Crystal record: CdHg3ZnSe5 (R3m)

This crystal was modelled from CdHg3ZnTe5 (R3m; itself made from Hg4ZnTe5 by substitution) by replacing Te by Se.

Method
r2SCAN: meta-GGA DFT (our DFT code), gave the structure
HSE06: hybrid DFT (our DFT code), at the r2SCAN geometry

Computing times, on virtual CPUs of a shared AMD EPYC server
Method | k-points | One run
r2SCAN (our DFT code) | 7×7×7 | 1.8 min on 2 CPUs
SCAN+rVV10 (VASP) | 7×7×7 | not given
SCAN (VASP) | 7×7×7 | not given
HSE06 (our DFT code) | 4×4×4 | 98 s on 4 CPUs
HISS+SOC (our DFT code) | 4×4×4 | 6 min on 16 CPUs
One run is the wall time to compute the 10-atom cell from scratch, at fixed geometry with those k-points, plus any analysis of its bands, orbitals and charges, which differs between methods.

Spin-orbit coupling is left out of the properties listed below, though the crystal holds Hg. For the thermal conductivity, force constants were fitted to randomly displaced supercells, with k-meshes of their own, for the phonons' Boltzmann equation with three-phonon, four-phonon and isotope scattering. The crystal is perfect, ordered and at its 0 K volume, and conduction and scattering by electrons are left out. With r2SCAN or PBEsol, half of about 90 measured crystals came within a fifth and nine in ten within a factor of 2, not counting the softest and most anharmonic, for which no value is given. Heat that tunnels between modes is added, by Wigner's formula. Where a gap was too narrow for Born charges, long-range dipole forces are left out, which in tests changed a value by up to about 10%. Where vibrations are sensitive to thermal motion, as here, PBEsol has typically come out a sixth too low. A random alloy can conduct several times less than an ordered one, and tens of times less if its masses differ widely. A learned potential lacks long-range dipole forces, and is typically 10 to 25% from DFT.

Properties
Property | Method and value
Band gap (eV) | r2SCAN gives 0.00, HSE06 gives 0.32
Formation energy (eV/atom) | r2SCAN gives −0.453
Volume per atom (Å³) | r2SCAN gives 28.00
Mean lattice thermal conductivity at 300 K (W/(m K)) | r2SCAN gives 0.610

It has no band gap in r2SCAN. PBEsol in our DFT code disagrees on the mean lattice thermal conductivity at 300 K, giving 1.033 W/(m K). The machine-learned potential PET-OMat-S disagrees on the mean lattice thermal conductivity at 300 K, giving 0.910 W/(m K).

Stability
At 0 K, r2SCAN finds no imaginary vibration at the zone centre.

Structure
data_CdHg3ZnSe5
_symmetry_space_group_name_H-M 'R3m'
_symmetry_Int_Tables_number 160
_cell_length_a 4.286
_cell_length_b 4.286
_cell_length_c 52.797
_cell_angle_alpha 90
_cell_angle_beta 90
_cell_angle_gamma 120
loop_
_atom_site_label
_atom_site_fract_x
_atom_site_fract_y
_atom_site_fract_z
Zn1 0 0 0.5995
Cd1 0 0 0.203
Se1 0 0 0.0477
Se2 0 0 0.4498
Se3 0 0 0.8521
Se4 0 0 0.2534
Se5 0 0 0.6458
Hg1 0 0 0.9974
Hg2 0 0 0.3995
Hg3 0 0 0.8017